Relaxed structures: In2Ga2PSb3

Films of In2Ga2PSb3 with (11-20) faces were cut to different thicknesses. Each has the bulk's composition, and bare surfaces. Indices refer to the conventional cell of the ordered crystal (R-3m). The in-plane lattice was held at the bulk's, and all atoms relaxed.

The (11-20) surface of In2Ga2PSb3 (R-3m), 4.0 Å film, relaxed in r2SCAN:
16
Lattice="14.0205 -0.0357 0 -1.1274 6.8471 0 0 0 14.9771" pbc="T T F"
Sb 3.782 2.959 5.768
Sb 9.111 3.852 5.768
Sb 7.01 -0.018 5.884
In 1.265 2.31 6.729
In 11.628 4.501 6.729
P 0 0 6.816
Ga 5.244 1.429 7.479
Ga 8.212 1.958 7.498
Ga 4.681 4.853 7.498
Ga 7.649 5.382 7.479
In 12.191 1.078 8.248
P -0.564 3.424 8.161
In 0.702 5.734 8.248
Sb 6.447 3.406 9.093
Sb 9.675 0.429 9.209
Sb 3.218 6.383 9.209

The (11-20) surface of In2Ga2PSb3 (R-3m), 4.0 Å film, relaxed in PBEsol:
16
Lattice="14.0548 0.0005 0 -1.1127 6.7578 0 0 0 14.9771" pbc="T T F"
Sb 3.783 2.962 5.774
Sb 9.159 3.797 5.774
Sb 7.027 0 5.874
P 0 0 6.761
In 1.276 2.303 6.768
In 11.666 4.456 6.768
Ga 5.259 1.446 7.47
Ga 8.24 1.934 7.507
Ga 4.702 4.825 7.507
Ga 7.683 5.313 7.47
In 12.222 1.077 8.209
P -0.556 3.379 8.216
In 0.72 5.682 8.209
Sb 6.471 3.379 9.103
Sb 9.716 0.418 9.203
Sb 3.226 6.34 9.203

The (11-20) surface of In2Ga2PSb3 (R-3m), 7.9 Å film, relaxed in r2SCAN:
32
Lattice="14.0205 -0.0357 0 -1.1274 6.8471 0 0 0 18.9312" pbc="T T F"
Sb 7.01 -0.018 5.239
Sb 3.701 2.879 5.515
Sb 9.192 3.932 5.515
P -0.564 3.424 6.715
Ga 5.359 1.358 6.889
Ga 8.22 1.872 6.907
Ga 4.673 4.939 6.907
Ga 7.534 5.454 6.889
In 1.565 1.972 7.201
In 11.328 4.84 7.201
P 0 0 8.147
In 12.239 1.898 8.548
In 0.654 4.914 8.548
Sb 6.447 3.406 8.644
Sb 9.526 0.4 8.696
Sb 3.367 6.412 8.696
Sb 3.93 2.988 10.236
Sb 8.963 3.823 10.236
Sb 7.01 -0.018 10.287
In 1.218 1.49 10.383
In 11.675 5.321 10.383
P -0.564 3.424 10.784
In 11.892 1.416 11.73
In 1.001 5.395 11.73
Ga 5.236 1.515 12.024
Ga 8.098 2.03 12.043
Ga 4.795 4.781 12.043
Ga 7.657 5.296 12.024
P 0 0 12.216
Sb 9.756 0.508 13.416
Sb 3.137 6.303 13.416
Sb 6.447 3.406 13.692

The (11-20) surface of In2Ga2PSb3 (R-3m), 7.9 Å film, relaxed in PBEsol:
32
Lattice="14.0548 0.0005 0 -1.1127 6.7578 0 0 0 18.9312" pbc="T T F"
Sb 7.027 0 5.344
Sb 3.742 2.85 5.559
Sb 9.2 3.908 5.559
P -0.556 3.379 6.7
Ga 5.364 1.347 7.003
Ga 8.268 1.86 6.995
Ga 4.674 4.898 6.995
Ga 7.578 5.412 7.003
In 1.604 1.958 7.228
In 11.338 4.8 7.228
P 0 0 8.148
In 12.301 1.946 8.564
In 0.641 4.812 8.564
Sb 9.644 0.431 8.817
Sb 6.471 3.379 8.75
Sb 3.298 6.327 8.817
Sb 3.854 2.948 10.115
Sb 9.088 3.81 10.115
Sb 7.027 0 10.181
In 1.197 1.433 10.368
In 11.745 5.325 10.368
P -0.556 3.379 10.783
In 11.894 1.422 11.704
In 1.048 5.337 11.704
Ga 5.231 1.52 11.937
Ga 8.135 2.033 11.928
Ga 4.808 4.726 11.928
Ga 7.711 5.239 11.937
P 0 0 12.231
Sb 9.756 0.529 13.372
Sb 3.186 6.229 13.372
Sb 6.471 3.379 13.588

The (11-20) surface of In2Ga2PSb3 (R-3m), 9.9 Å film, relaxed in r2SCAN:
40
Lattice="14.0205 -0.0357 0 -1.1274 6.8471 0 0 0 20.9083" pbc="T T F"
Sb 3.215 1.765 6.362
P -0.564 3.424 6.377
Sb 9.678 5.046 6.362
In 12.301 0.947 6.532
In 0.592 5.865 6.532
Ga 8.352 2.616 6.745
Ga 4.541 4.196 6.745
Sb 7.01 -0.018 6.904
Ga 4.849 0.876 8.311
In 1.041 2.553 8.256
In 11.852 4.259 8.256
Ga 8.044 5.935 8.311
P 0 0 8.481
Sb 10.182 1.691 8.514
Sb 6.447 3.406 8.509
Sb 2.711 5.12 8.514
Sb 7.01 -0.018 10.454
In 12.41 0.85 10.454
Sb 3.444 1.708 10.454
Ga 8.393 2.547 10.454
P -0.564 3.424 10.454
Ga 4.5 4.264 10.454
Sb 9.449 5.104 10.454
In 0.483 5.961 10.454
P 0 0 12.427
Sb 10.182 1.691 12.395
Sb 6.447 3.406 12.399
Sb 2.711 5.12 12.395
Ga 4.849 0.876 12.597
Ga 8.044 5.935 12.597
In 1.041 2.553 12.653
In 11.852 4.259 12.653
Sb 7.01 -0.018 14.004
Ga 8.352 2.616 14.163
Ga 4.541 4.196 14.163
In 12.301 0.947 14.377
In 0.592 5.865 14.377
Sb 3.215 1.765 14.547
P -0.564 3.424 14.531
Sb 9.678 5.046 14.547

The (11-20) surface of In2Ga2PSb3 (R-3m), 9.9 Å film, relaxed in PBEsol:
40
Lattice="14.0548 0.0005 0 -1.1127 6.7578 0 0 0 20.9083" pbc="T T F"
Sb 3.232 1.758 6.447
P -0.556 3.379 6.406
Sb 9.71 5.001 6.447
In 12.328 0.959 6.59
In 0.614 5.799 6.59
Ga 8.361 2.59 6.739
Ga 4.581 4.169 6.739
Sb 7.027 0 6.928
In 1.034 2.528 8.302
In 11.908 4.23 8.302
Ga 4.909 0.911 8.386
Ga 8.034 5.848 8.386
P 0 0 8.501
Sb 10.197 1.69 8.553
Sb 6.471 3.379 8.563
Sb 2.745 5.068 8.553
Sb 7.027 0 10.454
In 12.434 0.868 10.454
Sb 3.358 1.719 10.454
Ga 8.396 2.536 10.454
P -0.556 3.379 10.454
Ga 4.546 4.222 10.454
Sb 9.584 5.039 10.454
In 0.508 5.89 10.454
Sb 6.471 3.379 12.345
P 0 0 12.408
Sb 10.197 1.69 12.355
Sb 2.745 5.068 12.355
Ga 4.909 0.911 12.523
Ga 8.034 5.848 12.523
In 1.034 2.528 12.606
In 11.908 4.23 12.606
Sb 7.027 0 13.981
Ga 8.361 2.59 14.169
Ga 4.581 4.169 14.169
In 12.328 0.959 14.319
In 0.614 5.799 14.319
Sb 3.232 1.758 14.461
P -0.556 3.379 14.502
Sb 9.71 5.001 14.461
